Relaxed structures: NbFeGe

Films of NbFeGe were cut with (001), (010) or (100) faces. Each has the bulk's composition, and bare surfaces. Indices refer to the conventional cell of the ordered crystal (Pnma). The in-plane lattice was held at the bulk's, and all atoms relaxed.

NbFeGe (Pnma), relaxed in r2SCAN:
{"group": "Pnma", "cell": {"a": 6.288, "b": 3.846, "c": 7.001}, "sites": [["Fe", "4c", 0.1375, 0.25, 0.4306], ["Ge", "4c", 0.2334, 0.75, 0.6059], ["Nb", "4c", 0.0097, 0.25, 0.7961]]}

NbFeGe (Pnma), relaxed in PBEsol:
{"group": "Pnma", "cell": {"a": 6.236, "b": 3.802, "c": 7.013}, "sites": [["Fe", "4c", 0.1413, 0.25, 0.4342], ["Ge", "4c", 0.2318, 0.75, 0.6115], ["Nb", "4c", 0.0142, 0.25, 0.8028]]}

NbFeGe (Pnma), relaxed in r2SCAN+rVV10:
{"group": "Pnma", "cell": {"a": 6.268, "b": 3.833, "c": 6.989}, "sites": [["Fe", "4c", 0.1386, 0.25, 0.4313], ["Ge", "4c", 0.2327, 0.75, 0.607], ["Nb", "4c", 0.0102, 0.25, 0.7977]]}

The (001) surface of NbFeGe (Pnma), 10.5 Å film, spin-polarized, relaxed in r2SCAN:
18
Lattice="6.2886 0 0 0 3.8466 0 0 0 22.7786" pbc="T T F"
Ge 4.519 2.885 6.366
Nb 0.098 0.962 6.614
Fe 2.22 2.885 7.245
Fe 3.974 0.962 7.905
Ge 1.635 0.962 8.731
Nb 5.989 2.885 8.773
Nb 2.867 2.885 10.15
Ge 4.766 0.962 10.293
Fe 0.832 0.962 11.062
Fe 5.456 2.885 11.717
Ge 1.523 2.885 12.485
Nb 3.422 0.962 12.629
Nb 0.299 0.962 14.005
Ge 4.653 2.885 14.048
Fe 2.314 2.885 14.874
Fe 4.069 0.962 15.534
Nb 6.19 2.885 16.165
Ge 1.769 0.962 16.412

The (001) surface of NbFeGe (Pnma), 10.5 Å film, spin-polarized, relaxed in PBEsol (doubtful):
18
Lattice="6.236 0 0 0 3.8018 0 0 0 22.7786" pbc="T T F"
Ge 4.511 2.851 6.57
Nb 0.111 0.95 6.774
Fe 2.308 2.851 7.474
Fe 4.039 0.95 8.069
Ge 1.692 0.95 8.81
Nb 6.043 2.851 8.982
Nb 2.962 2.851 10.14
Ge 4.794 0.95 10.437
Fe 0.861 0.95 11.029
Fe 5.375 2.851 11.75
Ge 1.442 2.851 12.341
Nb 3.274 0.95 12.639
Nb 0.193 0.95 13.797
Ge 4.544 2.851 13.969
Fe 2.197 2.851 14.709
Fe 3.928 0.95 15.305
Nb 6.125 2.851 16.005
Ge 1.725 0.95 16.208

The (001) surface of NbFeGe (Pnma), 10.5 Å film, spin-polarized, relaxed in r2SCAN+rVV10:
18
Lattice="6.2672 0 0 0 3.834 0 0 0 22.7786" pbc="T T F"
Ge 4.512 2.876 6.375
Nb 0.117 0.959 6.614
Fe 2.221 2.876 7.257
Fe 3.965 0.959 7.915
Ge 1.631 0.959 8.739
Nb 5.968 2.876 8.784
Nb 2.858 2.876 10.151
Ge 4.751 0.959 10.297
Fe 0.831 0.959 11.062
Fe 5.437 2.876 11.717
Ge 1.516 2.876 12.481
Nb 3.409 0.959 12.628
Nb 0.299 0.959 13.994
Ge 4.637 2.876 14.039
Fe 2.302 2.876 14.864
Fe 4.047 0.959 15.521
Nb 6.15 2.876 16.165
Ge 1.756 0.959 16.404

The (010) surface of NbFeGe (Pnma), 7.6 Å film, spin-polarized, relaxed in r2SCAN:
24
Lattice="7.0006 0 0 0 6.2886 0 0 0 18.7029" pbc="T T F"
Ge 0.469 1.824 6.16
Ge 3.031 4.968 6.16
Fe 2.914 1.216 6.274
Fe 0.587 4.361 6.274
Nb 5.443 0.08 6.612
Nb 5.058 3.225 6.612
Nb 1.461 0.023 8.162
Nb 2.04 3.167 8.162
Fe 6.503 2.256 8.332
Fe 3.998 5.4 8.332
Ge 4.177 1.522 8.451
Ge 6.323 4.667 8.451
Ge 0.677 1.622 10.251
Ge 2.823 4.766 10.251
Fe 3.003 0.888 10.371
Fe 0.498 4.032 10.371
Nb 4.961 3.121 10.541
Nb 5.54 6.265 10.541
Nb 1.942 3.064 12.091
Nb 1.558 6.208 12.091
Fe 6.414 1.928 12.429
Fe 4.087 5.072 12.429
Ge 3.969 1.32 12.543
Ge 6.532 4.465 12.543

The (010) surface of NbFeGe (Pnma), 7.6 Å film, spin-polarized, relaxed in PBEsol:
24
Lattice="7.0127 0 0 0 6.236 0 0 0 18.7029" pbc="T T F"
Ge 0.528 1.747 6.248
Ge 2.978 4.865 6.248
Fe 2.961 1.089 6.475
Fe 0.545 4.207 6.475
Nb 5.413 0.067 6.671
Nb 5.106 3.185 6.671
Nb 2.06 3.086 8.206
Nb 1.446 6.204 8.206
Fe 6.503 2.303 8.366
Fe 4.016 5.422 8.366
Ge 4.223 1.529 8.511
Ge 6.296 4.647 8.511
Ge 0.717 1.589 10.192
Ge 2.79 4.707 10.192
Fe 2.997 0.815 10.337
Fe 0.51 3.933 10.337
Nb 5.566 0.032 10.497
Nb 4.953 3.15 10.497
Nb 1.906 3.051 12.032
Nb 1.6 6.169 12.032
Fe 6.467 2.029 12.228
Fe 4.052 5.147 12.228
Ge 4.034 1.371 12.455
Ge 6.485 4.489 12.455

The (010) surface of NbFeGe (Pnma), 7.6 Å film, spin-polarized, relaxed in r2SCAN+rVV10:
24
Lattice="6.988 0 0 0 6.2672 0 0 0 18.7029" pbc="T T F"
Ge 0.472 1.821 6.164
Ge 3.022 4.954 6.164
Fe 2.911 1.224 6.278
Fe 0.583 4.357 6.278
Nb 5.435 0.079 6.615
Nb 5.047 3.213 6.615
Nb 1.458 0.025 8.166
Nb 2.036 3.159 8.166
Fe 6.49 2.243 8.334
Fe 3.992 5.376 8.334
Ge 4.169 1.515 8.453
Ge 6.313 4.648 8.453
Ge 0.675 1.619 10.25
Ge 2.819 4.752 10.25
Fe 2.996 0.891 10.369
Fe 0.498 4.024 10.369
Nb 4.952 3.109 10.537
Nb 5.53 6.242 10.537
Nb 1.941 3.055 12.088
Nb 1.553 6.188 12.088
Fe 6.405 1.91 12.425
Fe 4.077 5.044 12.425
Ge 3.966 1.313 12.539
Ge 6.516 4.446 12.539

The (100) surface of NbFeGe (Pnma), 12.5 Å film, relaxed in r2SCAN:
24
Lattice="3.8466 0 0 0 7.0006 0 0 0 25.2443" pbc="T T F"
Ge 0.962 3.017 6.303
Fe 2.885 3.944 7.219
Nb 2.885 1.582 7.862
Nb 0.962 5.373 7.91
Fe 0.962 2.991 8.773
Ge 0.962 0.651 9.484
Ge 2.885 4.229 9.476
Fe 2.885 6.5 10.2
Nb 2.885 2.004 10.979
Nb 0.962 4.949 11.119
Fe 0.962 0.491 11.868
Ge 2.885 6.271 12.54
Ge 0.962 2.771 12.704
Fe 2.885 3.992 13.377
Nb 2.885 1.449 14.125
Nb 0.962 5.504 14.265
Fe 0.962 3 15.044
Ge 0.962 0.729 15.769
Ge 2.885 4.151 15.76
Fe 2.885 6.491 16.471
Nb 2.885 1.873 17.334
Nb 0.962 5.082 17.383
Fe 0.962 0.444 18.026
Ge 2.885 6.517 18.942

The (100) surface of NbFeGe (Pnma), 12.5 Å film, relaxed in PBEsol:
24
Lattice="3.8018 0 0 0 7.0127 0 0 0 25.2443" pbc="T T F"
Ge 0.95 3.002 6.346
Fe 2.851 3.972 7.253
Nb 2.851 1.575 7.883
Nb 0.95 5.423 7.97
Fe 0.95 3.003 8.804
Ge 0.95 0.685 9.519
Ge 2.851 4.254 9.503
Fe 2.851 6.52 10.184
Nb 2.851 2.034 10.98
Nb 0.95 4.901 11.16
Fe 0.95 0.465 11.887
Ge 2.851 6.242 12.527
Ge 0.95 2.736 12.717
Fe 2.851 3.971 13.358
Nb 2.851 1.395 14.084
Nb 0.95 5.54 14.265
Fe 0.95 3.014 15.06
Ge 0.95 0.747 15.741
Ge 2.851 4.192 15.726
Fe 2.851 6.509 16.44
Nb 2.851 1.917 17.274
Nb 0.95 5.082 17.362
Fe 0.95 0.466 17.991
Ge 2.851 6.508 18.899

The (100) surface of NbFeGe (Pnma), 12.5 Å film, relaxed in r2SCAN+rVV10:
24
Lattice="3.834 0 0 0 6.988 0 0 0 25.2443" pbc="T T F"
Ge 0.959 3.002 6.322
Fe 2.876 3.941 7.226
Nb 2.876 1.568 7.871
Nb 0.959 5.38 7.926
Fe 0.959 2.988 8.788
Ge 0.959 0.659 9.5
Ge 2.876 4.226 9.479
Fe 2.876 6.491 10.199
Nb 2.876 2.009 10.983
Nb 0.959 4.928 11.128
Fe 0.959 0.484 11.877
Ge 2.876 6.252 12.535
Ge 0.959 2.758 12.709
Fe 2.876 3.978 13.368
Nb 2.876 1.434 14.117
Nb 0.959 5.503 14.261
Fe 0.959 2.997 15.045
Ge 2.876 4.153 15.744
Ge 0.959 0.732 15.765
Fe 2.876 6.482 16.457
Nb 2.876 1.886 17.318
Nb 0.959 5.062 17.374
Fe 0.959 0.447 18.018
Ge 2.876 6.496 18.922
